WVC2 (P3m1)

This crystal was derived from WSiC2 (P3m1; itself made from SiC by substitution) by replacing Si by V.

We optimised the atoms and lattice with plane-wave PBEsol in GPAW, keeping the symmetry. For comparison we relaxed it with the machine-learned potential PET-OMat-S.

Computing times, on virtual CPUs of a shared server
Method | k-points | One run
PBEsol (GPAW) | 13×13×2 | 2.9 min on 8 CPUs
MS2 (VASP) | 13×13×2 | not given
PET-OMat-S | n/a | under 1 s on 1 CPU
One run is the wall time to compute the 12-atom cell from scratch, at fixed geometry with those k-points, plus any analysis of its bands, orbitals and charges, which differs between methods.

The density of states is a broadened average over interpolated bands, and can be 20% or more from the value at the Fermi level itself. The formation energy's elemental references include diamond-cubic C.

data_WVC2
_symmetry_space_group_name_H-M 'P3m1'
_symmetry_Int_Tables_number 156
_cell_length_a 3.21
_cell_length_b 3.21
_cell_length_c 15.926
_cell_angle_alpha 90
_cell_angle_beta 90
_cell_angle_gamma 120
loop_
_atom_site_label
_atom_site_fract_x
_atom_site_fract_y
_atom_site_fract_z
C1 0 0 0.8703
C2 0 0 0.3625
C3 0.3333 0.6667 0.7169
C4 0.6667 0.3333 0.2092
C5 0.6667 0.3333 0.5422
C6 0.3333 0.6667 0.0488
V1 0.3333 0.6667 0.8427
V2 0.6667 0.3333 0.3325
V3 0.3333 0.6667 0.1711
W1 0.6667 0.3333 0.6678
W2 0 0 0.4871
W3 0 0 0.9951

Property | Method and value
Formation energy (eV/atom) | PBEsol gives 0.302, PET-OMat-S gives 0.260
Volume per atom (Å³) | PBEsol gives 11.84, PET-OMat-S gives 12.23
Bulk modulus (GPa) | PET-OMat-S gives 216
Density of states within 0.4 eV of E_F (states/eV per atom) | PBEsol gives 0.54

It has no band gap in PBEsol, and the states at the Fermi level are mainly V d and W d.

At 0 K, PET-OMat-S finds no imaginary vibration in a supercell of 48 atoms. In PBEsol it is unstable against its elements.